Relaxed structures: Ca2Ir2Ga

In Ca2Ir2Ga, a fraction x of the Ga atoms was replaced by Al. Every composition used one cell of 15 atoms with 3 of these sites, and the atoms and the lattice relaxed.

Ca2Ir2Ga (Immm), relaxed in PBEsol (Quantum ESPRESSO):
{"group": "Immm", "cell": {"a": 3.995, "b": 5.651, "c": 8.834}, "sites": [["Ca", "4i", 0, 0, 0.2954], ["Ga", "2b", 0, 0.5, 0.5], ["Ir", "4g", 0, 0.2735, 0]]}

Ca6Ir6AlGa2 (Immm), relaxed in PBEsol (Quantum ESPRESSO):
{"group": "Immm", "cell": {"a": 5.66, "b": 8.865, "c": 11.935}, "sites": [["Al", "2c", 0, 0, 0.5], ["Ca", "4g", 0, 0.2947, 0], ["Ca", "8l", 0, 0.2958, 0.3328], ["Ga", "4i", 0, 0, 0.167], ["Ir", "4e", 0.2261, 0.5, 0.5], ["Ir", "8m", 0.2274, 0.5, 0.1655]]}

Ca6Ir6Al2Ga (Immm), relaxed in PBEsol (Quantum ESPRESSO):
{"group": "Immm", "cell": {"a": 5.667, "b": 8.895, "c": 11.888}, "sites": [["Al", "4i", 0, 0, 0.3336], ["Ca", "4h", 0, 0.2962, 0.5], ["Ca", "8l", 0, 0.2951, 0.1662], ["Ga", "2a", 0, 0, 0], ["Ir", "4f", 0.2284, 0.5, 0], ["Ir", "8m", 0.2272, 0.5, 0.3322]]}

Ca2Ir2Al (Immm), relaxed in PBEsol (Quantum ESPRESSO):
{"group": "Immm", "cell": {"a": 3.946, "b": 5.676, "c": 8.928}, "sites": [["Al", "2b", 0, 0.5, 0.5], ["Ca", "4i", 0, 0, 0.2954], ["Ir", "4g", 0, 0.272, 0]]}
